Relaxed structures: Sc2InAlN4

In Sc2InAlN4, every Al atom was replaced by B or Ga. Each began in the structure of Sc2InAlN4, and the atoms and the lattice relaxed within its symmetry.

Sc2InAlN4 (Pm), relaxed in HSE06 (our DFT code):
{"group": "Pm", "cell": {"a": 5.234, "b": 3.427, "c": 5.988, "beta": 90.13}, "sites": [["Al", "1a", 0.9969, 0, 0.9982], ["In", "1b", 0.0107, 0.5, 0.4972], ["N", "1a", 0.1086, 0, 0.6964], ["N", "1a", 0.6368, 0, 0.0025], ["N", "1b", 0.102, 0.5, 0.1388], ["N", "1b", 0.5937, 0.5, 0.4979], ["Sc", "1a", 0.5107, 0, 0.6747], ["Sc", "1b", 0.5135, 0.5, 0.161]]}

Sc2InAlN4 (Pm), relaxed in SOGGA (VASP):
{"group": "Pm", "cell": {"a": 5.119, "b": 3.44, "c": 6.018, "beta": 90.16}, "sites": [["Al", "1a", 0.9992, 0, 0.9993], ["In", "1b", 0.0181, 0.5, 0.4962], ["N", "1a", 0.1047, 0, 0.6968], ["N", "1a", 0.6308, 0, 0.003], ["N", "1b", 0.0978, 0.5, 0.1378], ["N", "1b", 0.5889, 0.5, 0.4977], ["Sc", "1a", 0.5163, 0, 0.6747], ["Sc", "1b", 0.5171, 0.5, 0.1613]]}

Sc2InAlN4 (Pm), relaxed in PBE0 (our DFT code):
{"group": "Pm", "cell": {"a": 5.233, "b": 3.426, "c": 5.987, "beta": 90.13}, "sites": [["Al", "1a", 0.9969, 0, 0.9982], ["In", "1b", 0.0107, 0.5, 0.4972], ["N", "1a", 0.1086, 0, 0.6963], ["N", "1a", 0.6368, 0, 0.0025], ["N", "1b", 0.102, 0.5, 0.1388], ["N", "1b", 0.5937, 0.5, 0.4979], ["Sc", "1a", 0.5107, 0, 0.6747], ["Sc", "1b", 0.5135, 0.5, 0.161]]}

Sc2InAlN4 (Pm), relaxed in WC (SIESTA):
{"group": "Pm", "cell": {"a": 5.21, "b": 3.441, "c": 6.019, "beta": 90.17}, "sites": [["Al", "1a", 0.9976, 0, 0.9994], ["In", "1b", 0.0138, 0.5, 0.4964], ["N", "1a", 0.11, 0, 0.6976], ["N", "1a", 0.6328, 0, 0.003], ["N", "1b", 0.1024, 0.5, 0.1372], ["N", "1b", 0.5892, 0.5, 0.4975], ["Sc", "1a", 0.5131, 0, 0.6748], ["Sc", "1b", 0.514, 0.5, 0.1609]]}

Sc2InBN4 (Pm), unstable to distortion according to a learned potential, relaxed in PBEsol (our DFT code):
{"group": "Pm", "cell": {"a": 4.873, "b": 3.426, "c": 5.833, "beta": 91.24}, "sites": [["B", "1a", 0.9716, 0, 0.0315], ["In", "1b", 0.0296, 0.5, 0.5082], ["N", "1a", 0.0826, 0, 0.2755], ["N", "1a", 0.675, 0, 0.9892], ["N", "1b", 0.097, 0.5, 0.8868], ["N", "1b", 0.5711, 0.5, 0.4926], ["Sc", "1a", 0.5155, 0, 0.3102], ["Sc", "1b", 0.5304, 0.5, 0.8394]]}

Sc2InBN4 (Pm), unstable to distortion according to a learned potential, relaxed in r2SCAN (our DFT code):
{"group": "Pm", "cell": {"a": 4.838, "b": 3.506, "c": 5.85, "beta": 91.57}, "sites": [["B", "1a", 0.967, 0, 0.0373], ["In", "1b", 0.0337, 0.5, 0.5071], ["N", "1a", 0.0782, 0, 0.278], ["N", "1a", 0.6727, 0, 0.9881], ["N", "1b", 0.0985, 0.5, 0.883], ["N", "1b", 0.5685, 0.5, 0.4893], ["Sc", "1a", 0.5182, 0, 0.311], ["Sc", "1b", 0.5359, 0.5, 0.8396]]}

Sc2InBN4 (Pm), unstable to distortion according to a learned potential, relaxed in SOGGA (VASP):
{"group": "Pm", "cell": {"a": 4.838, "b": 3.423, "c": 5.848, "beta": 91.03}, "sites": [["B", "1a", 0.9727, 0, 0.0303], ["In", "1b", 0.0325, 0.5, 0.5083], ["N", "1a", 0.0812, 0, 0.2753], ["N", "1a", 0.6735, 0, 0.9887], ["N", "1b", 0.0939, 0.5, 0.8873], ["N", "1b", 0.5693, 0.5, 0.4933], ["Sc", "1a", 0.5187, 0, 0.3104], ["Sc", "1b", 0.531, 0.5, 0.8398]]}

Sc2InBN4 (Pm), unstable to distortion according to a learned potential, relaxed in PBE0 (our DFT code):
{"group": "Pm", "cell": {"a": 4.84, "b": 3.48, "c": 5.833, "beta": 91.46}, "sites": [["B", "1a", 0.9691, 0, 0.035], ["In", "1b", 0.0315, 0.5, 0.5063], ["N", "1a", 0.0797, 0, 0.2779], ["N", "1a", 0.6735, 0, 0.9892], ["N", "1b", 0.0971, 0.5, 0.8825], ["N", "1b", 0.5692, 0.5, 0.4907], ["Sc", "1a", 0.518, 0, 0.3116], ["Sc", "1b", 0.5348, 0.5, 0.8401]]}

Sc2InBN4 (Pm), unstable to distortion according to a learned potential, relaxed in WC (SIESTA):
{"group": "Pm", "cell": {"a": 4.94, "b": 3.4, "c": 5.86, "beta": 91.1}, "sites": [["B", "1a", 0.9739, 0, 0.0281], ["In", "1b", 0.0261, 0.5, 0.5084], ["N", "1a", 0.0877, 0, 0.2737], ["N", "1a", 0.6758, 0, 0.9904], ["N", "1b", 0.0985, 0.5, 0.8887], ["N", "1b", 0.5715, 0.5, 0.4946], ["Sc", "1a", 0.5126, 0, 0.3095], ["Sc", "1b", 0.5267, 0.5, 0.8399]]}

Sc2InGaN4 (Pm), relaxed in HSE06 (our DFT code):
{"group": "Pm", "cell": {"a": 5.32, "b": 3.447, "c": 6.006, "beta": 90.07}, "sites": [["Ga", "1a", 0.9969, 0, 0.9985], ["In", "1b", 0.0063, 0.5, 0.4982], ["N", "1a", 0.1137, 0, 0.6889], ["N", "1a", 0.6299, 0, 0.0017], ["N", "1b", 0.109, 0.5, 0.1462], ["N", "1b", 0.5974, 0.5, 0.4984], ["Sc", "1a", 0.5086, 0, 0.6726], ["Sc", "1b", 0.5111, 0.5, 0.1622]]}

Sc2InGaN4 (Pm), relaxed in r2SCAN (our DFT code):
{"group": "Pm", "cell": {"a": 5.321, "b": 3.452, "c": 6.021, "beta": 90.08}, "sites": [["Ga", "1a", 0.9966, 0, 0.9985], ["In", "1b", 0.0071, 0.5, 0.4979], ["N", "1a", 0.1135, 0, 0.6901], ["N", "1a", 0.6301, 0, 0.0018], ["N", "1b", 0.1084, 0.5, 0.1452], ["N", "1b", 0.5967, 0.5, 0.4983], ["Sc", "1a", 0.5091, 0, 0.6729], ["Sc", "1b", 0.5113, 0.5, 0.1621]]}

Sc2InGaN4 (Pm), relaxed in SOGGA (VASP):
{"group": "Pm", "cell": {"a": 5.26, "b": 3.443, "c": 6.008, "beta": 90.1}, "sites": [["Ga", "1a", 0.9972, 0, 0.9989], ["In", "1b", 0.0095, 0.5, 0.4975], ["N", "1a", 0.1127, 0, 0.6904], ["N", "1a", 0.6277, 0, 0.002], ["N", "1b", 0.1072, 0.5, 0.1449], ["N", "1b", 0.595, 0.5, 0.4981], ["Sc", "1a", 0.5113, 0, 0.6728], ["Sc", "1b", 0.5124, 0.5, 0.1622]]}

Sc2InGaN4 (Pm), relaxed in PBE0 (our DFT code):
{"group": "Pm", "cell": {"a": 5.32, "b": 3.446, "c": 6.005, "beta": 90.07}, "sites": [["Ga", "1a", 0.9969, 0, 0.9984], ["In", "1b", 0.0062, 0.5, 0.4982], ["N", "1a", 0.1137, 0, 0.6889], ["N", "1a", 0.63, 0, 0.0017], ["N", "1b", 0.1089, 0.5, 0.1462], ["N", "1b", 0.5974, 0.5, 0.4984], ["Sc", "1a", 0.5086, 0, 0.6726], ["Sc", "1b", 0.511, 0.5, 0.1622]]}

Sc2InGaN4 (Pm), relaxed in WC (SIESTA):
{"group": "Pm", "cell": {"a": 5.319, "b": 3.46, "c": 6.032, "beta": 90.09}, "sites": [["Ga", "1a", 0.9965, 0, 0.999], ["In", "1b", 0.0075, 0.5, 0.4977], ["N", "1a", 0.1162, 0, 0.69], ["N", "1a", 0.6266, 0, 0.0019], ["N", "1b", 0.1107, 0.5, 0.1452], ["N", "1b", 0.5936, 0.5, 0.4981], ["Sc", "1a", 0.5103, 0, 0.6725], ["Sc", "1b", 0.5114, 0.5, 0.1622]]}

Sc2InGaN4 (Pm), held on the lattice of Sc2InAlN4, relaxed in HSE06 (our DFT code):
{"group": "Pm", "cell": {"a": 5.234, "b": 3.427, "c": 5.989, "beta": 90.13}, "sites": [["Ga", "1a", 0.9982, 0, 0.9987], ["In", "1b", 0.0091, 0.5, 0.4976], ["N", "1a", 0.1117, 0, 0.6894], ["N", "1a", 0.6278, 0, 0.0017], ["N", "1b", 0.1068, 0.5, 0.1461], ["N", "1b", 0.5954, 0.5, 0.498], ["Sc", "1a", 0.511, 0, 0.6728], ["Sc", "1b", 0.5126, 0.5, 0.1623]]}

Sc2InGaN4 (Pm), held on the lattice of Sc2InAlN4, relaxed in PBEsol (our DFT code):
{"group": "Pm", "cell": {"a": 5.18, "b": 3.43, "c": 5.999, "beta": 90.16}, "sites": [["Ga", "1a", 0.9988, 0, 0.9991], ["In", "1b", 0.0124, 0.5, 0.497], ["N", "1a", 0.1109, 0, 0.6904], ["N", "1a", 0.6248, 0, 0.0019], ["N", "1b", 0.1055, 0.5, 0.1451], ["N", "1b", 0.5928, 0.5, 0.4979], ["Sc", "1a", 0.5136, 0, 0.6729], ["Sc", "1b", 0.5141, 0.5, 0.1624]]}

Sc2InGaN4 (Pm), held on the lattice of Sc2InAlN4, relaxed in r2SCAN (our DFT code):
{"group": "Pm", "cell": {"a": 5.234, "b": 3.431, "c": 6.007, "beta": 90.14}, "sites": [["Ga", "1a", 0.998, 0, 0.9987], ["In", "1b", 0.0102, 0.5, 0.4972], ["N", "1a", 0.1113, 0, 0.6907], ["N", "1a", 0.628, 0, 0.0018], ["N", "1b", 0.1062, 0.5, 0.1451], ["N", "1b", 0.5948, 0.5, 0.4978], ["Sc", "1a", 0.5116, 0, 0.6732], ["Sc", "1b", 0.5128, 0.5, 0.1622]]}

Sc2InGaN4 (Pm), held on the lattice of Sc2InAlN4, relaxed in SOGGA (VASP):
{"group": "Pm", "cell": {"a": 5.113, "b": 3.441, "c": 6.021, "beta": 90.16}, "sites": [["Ga", "1a", 0.0001, 0, 0.9991], ["In", "1b", 0.0167, 0.5, 0.4968], ["N", "1a", 0.1075, 0, 0.6908], ["N", "1a", 0.6223, 0, 0.002], ["N", "1b", 0.1022, 0.5, 0.1447], ["N", "1b", 0.5902, 0.5, 0.4978], ["Sc", "1a", 0.5169, 0, 0.673], ["Sc", "1b", 0.5169, 0.5, 0.1624]]}

Sc2InGaN4 (Pm), held on the lattice of Sc2InAlN4, relaxed in PBE0 (our DFT code):
{"group": "Pm", "cell": {"a": 5.233, "b": 3.426, "c": 5.987, "beta": 90.13}, "sites": [["Ga", "1a", 0.9983, 0, 0.9987], ["In", "1b", 0.0091, 0.5, 0.4976], ["N", "1a", 0.1117, 0, 0.6894], ["N", "1a", 0.6279, 0, 0.0017], ["N", "1b", 0.1068, 0.5, 0.1461], ["N", "1b", 0.5955, 0.5, 0.4981], ["Sc", "1a", 0.511, 0, 0.6728], ["Sc", "1b", 0.5126, 0.5, 0.1622]]}

Sc2InGaN4 (Pm), held on the lattice of Sc2InAlN4, relaxed in WC (SIESTA):
{"group": "Pm", "cell": {"a": 5.21, "b": 3.441, "c": 6.019, "beta": 90.17}, "sites": [["Ga", "1a", 0.9982, 0, 0.9992], ["In", "1b", 0.0116, 0.5, 0.4969], ["N", "1a", 0.1133, 0, 0.6907], ["N", "1a", 0.6237, 0, 0.0019], ["N", "1b", 0.1077, 0.5, 0.1451], ["N", "1b", 0.591, 0.5, 0.4977], ["Sc", "1a", 0.5136, 0, 0.6728], ["Sc", "1b", 0.5137, 0.5, 0.1623]]}
